Relaxed structures: Bi2TeO6

Biaxial strain was applied to Bi2TeO6 in the (100) plane. Positive strain is tensile. The atoms and the rest of the lattice relaxed, so that the only stress is the imposed one.

Bi2TeO6 (Cmce), unstable to distortion according to a learned potential, relaxed in r2SCAN (VASP):
{"group": "Cmce", "cell": {"a": 5.383, "b": 16.644, "c": 5.387}, "sites": [["Bi", "8f", 0, 0.1725, 0.5117], ["O", "8e", 0.25, 0.0274, 0.25], ["O", "8e", 0.25, 0.2486, 0.75], ["O", "8f", 0, 0.1096, 0.924], ["Te", "4a", 0, 0, 0]]}

Bi2TeO6 (Cmce), unstable to distortion according to a learned potential, relaxed in GAM (VASP):
{"group": "Cmce", "cell": {"a": 5.467, "b": 17.09, "c": 5.443}, "sites": [["Bi", "8f", 0, 0.1734, 0.4874], ["O", "8e", 0.25, 0.0303, 0.75], ["O", "8e", 0.25, 0.2481, 0.25], ["O", "8f", 0, 0.1063, 0.0845], ["Te", "4a", 0, 0, 0]]}

Bi2TeO6 (Cmce), -1% biaxial strain in the (100) plane, relaxed in r2SCAN (VASP):
{"group": "Cmce", "cell": {"a": 5.418, "b": 16.483, "c": 5.333}, "sites": [["Bi", "8f", 0, 0.1722, 0.4902], ["O", "8e", 0.25, 0.0269, 0.75], ["O", "8e", 0.25, 0.2487, 0.25], ["O", "8f", 0, 0.1106, 0.0734], ["Te", "4a", 0, 0, 0]]}

Bi2TeO6 (Cmce), -1% biaxial strain in the (100) plane, relaxed in PBEsol (VASP):
{"group": "Cmce", "cell": {"a": 5.426, "b": 16.403, "c": 5.352}, "sites": [["Bi", "8f", 0, 0.1722, 0.4924], ["O", "8e", 0.25, 0.0308, 0.75], ["O", "8e", 0.25, 0.2493, 0.25], ["O", "8f", 0, 0.1117, 0.0783], ["Te", "4a", 0, 0, 0]]}

Bi2TeO6 (Cmce), -1% biaxial strain in the (100) plane, relaxed in GAM (VASP):
{"group": "Cmce", "cell": {"a": 5.501, "b": 16.919, "c": 5.388}, "sites": [["Bi", "8f", 0, 0.1731, 0.4898], ["O", "8e", 0.25, 0.0301, 0.75], ["O", "8e", 0.25, 0.2483, 0.25], ["O", "8f", 0, 0.1072, 0.0828], ["Te", "4a", 0, 0, 0]]}

Bi2TeO6 (Cmce), -2% biaxial strain in the (100) plane, relaxed in r2SCAN (VASP):
{"group": "Cmce", "cell": {"a": 5.456, "b": 16.316, "c": 5.279}, "sites": [["Bi", "8f", 0, 0.1718, 0.4922], ["O", "8e", 0.25, 0.0263, 0.75], ["O", "8e", 0.25, 0.2488, 0.25], ["O", "8f", 0, 0.1118, 0.0701], ["Te", "4a", 0, 0, 0]]}

Bi2TeO6 (Cmce), -2% biaxial strain in the (100) plane, relaxed in PBEsol (VASP):
{"group": "Cmce", "cell": {"a": 5.466, "b": 16.237, "c": 5.298}, "sites": [["Bi", "8f", 0, 0.1718, 0.4945], ["O", "8e", 0.25, 0.0302, 0.75], ["O", "8e", 0.25, 0.2494, 0.25], ["O", "8f", 0, 0.1128, 0.0751], ["Te", "4a", 0, 0, 0]]}

Bi2TeO6 (Cmce), -2% biaxial strain in the (100) plane, relaxed in GAM (VASP):
{"group": "Cmce", "cell": {"a": 5.537, "b": 16.749, "c": 5.334}, "sites": [["Bi", "8f", 0, 0.1728, 0.4923], ["O", "8e", 0.25, 0.0298, 0.75], ["O", "8e", 0.25, 0.2484, 0.25], ["O", "8f", 0, 0.1082, 0.0807], ["Te", "4a", 0, 0, 0]]}

Bi2TeO6 (Cmce), -3% biaxial strain in the (100) plane, relaxed in r2SCAN (VASP):
{"group": "Cmce", "cell": {"a": 5.495, "b": 16.15, "c": 5.225}, "sites": [["Bi", "8f", 0, 0.1714, 0.4942], ["O", "8e", 0.25, 0.0255, 0.75], ["O", "8e", 0.25, 0.249, 0.25], ["O", "8f", 0, 0.1129, 0.0663], ["Te", "4a", 0, 0, 0]]}

Bi2TeO6 (Cmce), -3% biaxial strain in the (100) plane, relaxed in PBEsol (VASP):
{"group": "Cmce", "cell": {"a": 5.508, "b": 16.072, "c": 5.244}, "sites": [["Bi", "8f", 0, 0.1714, 0.4966], ["O", "8e", 0.25, 0.0295, 0.75], ["O", "8e", 0.25, 0.2494, 0.25], ["O", "8f", 0, 0.114, 0.0715], ["Te", "4a", 0, 0, 0]]}

Bi2TeO6 (Cmce), -3% biaxial strain in the (100) plane, relaxed in GAM (VASP):
{"group": "Cmce", "cell": {"a": 5.575, "b": 16.578, "c": 5.279}, "sites": [["Bi", "8f", 0, 0.1724, 0.4948], ["O", "8e", 0.25, 0.0294, 0.75], ["O", "8e", 0.25, 0.2485, 0.25], ["O", "8f", 0, 0.1092, 0.0782], ["Te", "4a", 0, 0, 0]]}

Bi2TeO6 (Cmce), -3% biaxial strain in the (100) plane, other dimensions held, relaxed in r2SCAN (VASP):
{"group": "Cmce", "cell": {"a": 5.383, "b": 16.15, "c": 5.225}, "sites": [["Bi", "8f", 0, 0.1709, 0.4949], ["O", "8e", 0.25, 0.0254, 0.75], ["O", "8e", 0.25, 0.249, 0.25], ["O", "8f", 0, 0.1129, 0.0661], ["Te", "4a", 0, 0, 0]]}

Bi2TeO6 (Cmce), -3% biaxial strain in the (100) plane, other dimensions held, relaxed in PBEsol (VASP):
{"group": "Cmce", "cell": {"a": 5.388, "b": 16.072, "c": 5.244}, "sites": [["Bi", "8f", 0, 0.1708, 0.497], ["O", "8e", 0.25, 0.0295, 0.75], ["O", "8e", 0.25, 0.2494, 0.25], ["O", "8f", 0, 0.114, 0.0712], ["Te", "4a", 0, 0, 0]]}

Bi2TeO6 (Cmce), -3% biaxial strain in the (100) plane, other dimensions held, relaxed in GAM (VASP):
{"group": "Cmce", "cell": {"a": 5.467, "b": 16.578, "c": 5.279}, "sites": [["Bi", "8f", 0, 0.172, 0.4952], ["O", "8e", 0.25, 0.029, 0.75], ["O", "8e", 0.25, 0.2485, 0.25], ["O", "8f", 0, 0.1094, 0.0771], ["Te", "4a", 0, 0, 0]]}
